Relaxed structures: CsCaI3

Films of CsCaI3 with (10-10) faces were cut to different thicknesses. Each has the bulk's composition, and bare surfaces. Indices refer to the conventional cell of the ordered crystal (R-3c). The in-plane lattice was held at the bulk's, and all atoms relaxed.

The (10-10) surface of CsCaI3 (R-3c), 5.0 Å film, relaxed in HSE06:
20
Lattice="8.7909 0 0 0 21.081 0 0 0 17.1243" pbc="T T F"
I 0.923 1.525 6.659
I 7.868 12.066 6.659
I 2.83 8.285 6.751
I 5.96 18.825 6.751
I 7.33 6.037 7.45
I 1.461 16.577 7.45
Cs 4.528 1.164 7.859
Cs 4.263 11.704 7.859
Ca 0.211 3.711 8.521
Ca 8.58 14.252 8.521
Ca 4.607 6.829 8.603
Ca 4.184 17.37 8.603
Cs 0.132 9.377 9.265
Cs 8.659 19.917 9.265
I 2.934 4.504 9.674
I 5.857 15.044 9.674
I 7.226 2.256 10.373
I 1.565 12.796 10.373
I 5.318 9.015 10.465
I 3.473 19.556 10.465

The (10-10) surface of CsCaI3 (R-3c), 5.0 Å film, relaxed in PBEsol:
20
Lattice="8.6442 0 0 0 20.5201 0 0 0 17.1243" pbc="T T F"
I 0.897 1.438 6.663
I 7.747 11.698 6.663
I 2.726 7.942 6.868
I 5.918 18.202 6.868
I 7.264 6.016 7.418
I 1.381 16.276 7.418
Cs 4.463 1.078 7.806
Cs 4.182 11.339 7.806
Ca 0.249 3.679 8.44
Ca 8.395 13.939 8.44
Ca 4.571 6.581 8.684
Ca 4.073 16.842 8.684
Cs 0.141 9.182 9.319
Cs 8.504 19.442 9.319
I 2.942 4.244 9.707
I 5.703 14.504 9.707
I 7.048 2.318 10.257
I 1.596 12.578 10.257
I 5.219 8.822 10.461
I 3.425 19.082 10.461

The (10-10) surface of CsCaI3 (R-3c), 5.0 Å film, relaxed in r2SCAN:
20
Lattice="8.7661 0 0 0 20.9734 0 0 0 17.1243" pbc="T T F"
I 0.849 1.444 6.714
I 2.764 8.218 6.719
I 7.917 11.931 6.714
I 6.003 18.705 6.719
I 7.318 6.017 7.471
I 1.449 16.504 7.471
Cs 4.561 1.199 7.742
Cs 4.205 11.686 7.742
Ca 0.193 3.671 8.55
Ca 8.573 14.158 8.55
Ca 4.576 6.816 8.575
Ca 4.19 17.303 8.575
Cs 0.178 9.288 9.382
Cs 8.588 19.775 9.382
I 2.935 4.47 9.653
I 5.832 14.956 9.653
I 7.147 2.268 10.405
I 5.232 9.042 10.41
I 1.62 12.755 10.405
I 3.534 19.529 10.41

The (10-10) surface of CsCaI3 (R-3c), 7.5 Å film, relaxed in HSE06:
30
Lattice="8.7909 0 0 0 21.081 0 0 0 19.6197" pbc="T T F"
I 3.147 8.774 6.147
I 5.644 19.315 6.147
Cs 4.39 1.713 7.194
Cs 4.401 12.254 7.194
I 7.011 4.87 7.361
I 1.78 15.411 7.361
Ca 4.776 6.856 7.655
Ca 4.015 17.396 7.655
I 0.615 1.273 7.866
I 8.176 11.813 7.866
I 2.691 5.089 8.922
I 6.1 15.629 8.922
Ca 0 3.513 9.81
Cs 0.878 8.784 9.81
I 5.672 8.784 9.81
Ca 0 14.054 9.81
I 3.119 19.324 9.81
Cs 7.913 19.324 9.81
I 6.1 1.938 10.698
I 2.691 12.478 10.698
I 8.176 5.754 11.754
I 0.615 16.295 11.754
Ca 4.015 0.171 11.965
Ca 4.776 10.712 11.965
I 1.78 2.157 12.258
I 7.011 12.697 12.258
Cs 4.401 5.314 12.425
Cs 4.39 15.854 12.425
I 3.147 8.793 13.473
I 5.644 19.334 13.473

The (10-10) surface of CsCaI3 (R-3c), 7.5 Å film, relaxed in PBEsol:
30
Lattice="8.6442 0 0 0 20.5201 0 0 0 19.6197" pbc="T T F"
I 3.019 8.569 6.25
I 5.625 18.829 6.25
Cs 4.289 1.648 7.329
Cs 4.355 11.908 7.329
I 6.903 4.675 7.396
I 1.741 14.935 7.396
Ca 4.713 6.673 7.658
Ca 3.931 16.933 7.658
I 0.59 1.174 7.913
I 8.054 11.434 7.913
I 2.647 4.928 8.9
I 5.998 15.188 8.9
Ca 0 3.42 9.81
Cs 0.964 8.55 9.81
I 5.596 8.55 9.81
Ca 0 13.68 9.81
I 3.049 18.81 9.81
Cs 7.681 18.81 9.81
I 5.998 1.912 10.72
I 2.647 12.172 10.72
I 8.054 5.666 11.706
I 0.59 15.926 11.706
Ca 3.931 0.167 11.962
Ca 4.713 10.427 11.962
I 1.741 2.165 12.223
I 6.903 12.425 12.223
Cs 4.355 5.192 12.291
Cs 4.289 15.452 12.291
I 3.019 8.531 13.37
I 5.625 18.791 13.37

The (10-10) surface of CsCaI3 (R-3c), 7.5 Å film, relaxed in r2SCAN:
30
Lattice="8.7661 0 0 0 20.9734 0 0 0 19.6197" pbc="T T F"
I 3.071 8.734 6.17
I 5.695 19.221 6.17
Cs 4.388 1.706 7.231
Cs 4.378 12.193 7.231
I 7.019 4.88 7.394
I 1.747 15.366 7.394
Ca 4.75 6.831 7.642
Ca 4.016 17.317 7.642
I 0.585 1.251 7.85
I 8.181 11.738 7.85
I 2.686 5.039 8.901
I 6.08 15.525 8.901
Ca 0 3.496 9.81
Cs 0.904 8.739 9.81
I 5.634 8.739 9.81
Ca 0 13.982 9.81
I 3.132 19.226 9.81
Cs 7.862 19.226 9.81
I 6.08 1.952 10.719
I 2.686 12.439 10.719
I 8.181 5.74 11.769
I 0.585 16.227 11.769
Ca 4.016 0.16 11.977
Ca 4.75 10.647 11.977
I 1.747 2.111 12.226
I 7.019 12.598 12.226
Cs 4.378 5.285 12.389
Cs 4.388 15.772 12.389
I 3.071 8.743 13.45
I 5.695 19.23 13.45

The (10-10) surface of CsCaI3 (R-3c), 10.0 Å film, relaxed in HSE06:
40
Lattice="8.7909 0 0 0 21.081 0 0 0 22.1151" pbc="T T F"
I 3.22 8.847 6.259
I 5.571 19.387 6.259
Cs 4.326 1.824 7.158
Cs 4.464 12.364 7.158
I 0.55 1.386 7.321
I 8.241 11.927 7.321
I 6.937 5.064 7.417
I 1.854 15.604 7.417
Ca 4.649 6.943 7.971
Ca 4.142 17.484 7.971
I 2.459 5.162 9.013
I 6.332 15.702 9.013
Cs 0.547 8.882 9.317
Cs 8.244 19.422 9.317
Ca 8.658 3.318 9.534
Ca 0.133 13.858 9.534
I 5.369 8.624 10.349
I 3.422 19.165 10.349
I 6.154 1.645 10.464
I 2.637 12.186 10.464
I 1.758 1.868 11.651
I 7.032 12.409 11.651
I 7.817 5.43 11.766
I 0.973 15.97 11.766
Ca 4.262 0.196 12.581
Ca 4.528 10.736 12.581
Cs 3.848 5.172 12.798
Cs 4.943 15.713 12.798
I 1.936 8.892 13.102
I 6.854 19.433 13.102
Ca 8.538 7.111 14.144
Ca 0.253 17.651 14.144
I 6.249 8.99 14.698
I 2.542 19.531 14.698
I 4.945 2.127 14.794
I 3.845 12.668 14.794
Cs 8.722 1.69 14.957
Cs 0.069 12.23 14.957
I 1.176 5.207 15.856
I 7.615 15.748 15.856

The (10-10) surface of CsCaI3 (R-3c), 10.0 Å film, relaxed in PBEsol:
40
Lattice="8.6442 0 0 0 20.5201 0 0 0 22.1151" pbc="T T F"
I 3.111 8.634 6.404
I 5.533 18.894 6.404
Cs 4.271 1.804 7.241
Cs 4.373 12.064 7.241
I 0.582 1.236 7.392
I 6.881 4.892 7.443
I 8.062 11.496 7.392
I 1.763 15.152 7.443
Ca 4.625 6.764 8.029
Ca 4.019 17.024 8.029
I 2.465 4.978 9.024
I 6.179 15.238 9.024
Cs 0.56 8.561 9.401
Cs 8.084 18.821 9.401
Ca 8.549 3.189 9.537
Ca 0.095 13.449 9.537
I 5.27 8.378 10.424
I 3.374 18.638 10.424
I 6.081 1.576 10.459
I 2.563 11.836 10.459
I 1.759 1.844 11.656
I 7.696 5.302 11.691
I 6.885 12.104 11.656
I 0.948 15.562 11.691
Ca 4.227 0.231 12.579
Ca 4.417 10.491 12.579
Cs 3.762 5.119 12.714
Cs 4.882 15.379 12.714
I 1.857 8.702 13.091
I 6.787 18.962 13.091
Ca 8.341 6.916 14.086
Ca 0.303 17.176 14.086
I 4.904 2.184 14.723
I 6.085 8.788 14.672
I 3.74 12.444 14.723
I 2.559 19.048 14.672
Cs 8.593 1.616 14.874
Cs 0.051 11.876 14.874
I 1.211 5.046 15.711
I 7.433 15.306 15.711

The (10-10) surface of CsCaI3 (R-3c), 10.0 Å film, relaxed in r2SCAN:
40
Lattice="8.7661 0 0 0 20.9734 0 0 0 22.1151" pbc="T T F"
I 3.171 8.817 6.269
I 5.595 19.304 6.269
Cs 4.326 1.84 7.171
Cs 4.44 12.327 7.171
I 0.533 1.338 7.321
I 8.233 11.825 7.321
I 6.958 5.068 7.435
I 1.808 15.555 7.435
Ca 4.641 6.922 7.954
Ca 4.126 17.409 7.954
I 2.476 5.109 8.989
I 6.29 15.596 8.989
Cs 0.539 8.784 9.361
Cs 8.228 19.271 9.361
Ca 8.647 3.287 9.528
Ca 0.119 13.774 9.528
I 5.316 8.574 10.355
I 3.45 19.061 10.355
I 6.138 1.66 10.482
I 2.628 12.146 10.482
I 1.755 1.836 11.633
I 7.011 12.323 11.633
I 7.833 5.408 11.76
I 0.933 15.895 11.76
Ca 4.264 0.209 12.588
Ca 4.502 10.695 12.588
Cs 3.844 5.198 12.754
Cs 4.922 15.685 12.754
I 1.907 8.873 13.126
I 6.859 19.36 13.126
Ca 8.509 7.06 14.161
Ca 0.257 17.547 14.161
I 6.191 8.914 14.68
I 2.575 19.401 14.68
I 4.916 2.158 14.794
I 3.85 12.644 14.794
Cs 8.709 1.656 14.944
Cs 0.057 12.142 14.944
I 1.212 5.165 15.846
I 7.554 15.652 15.846
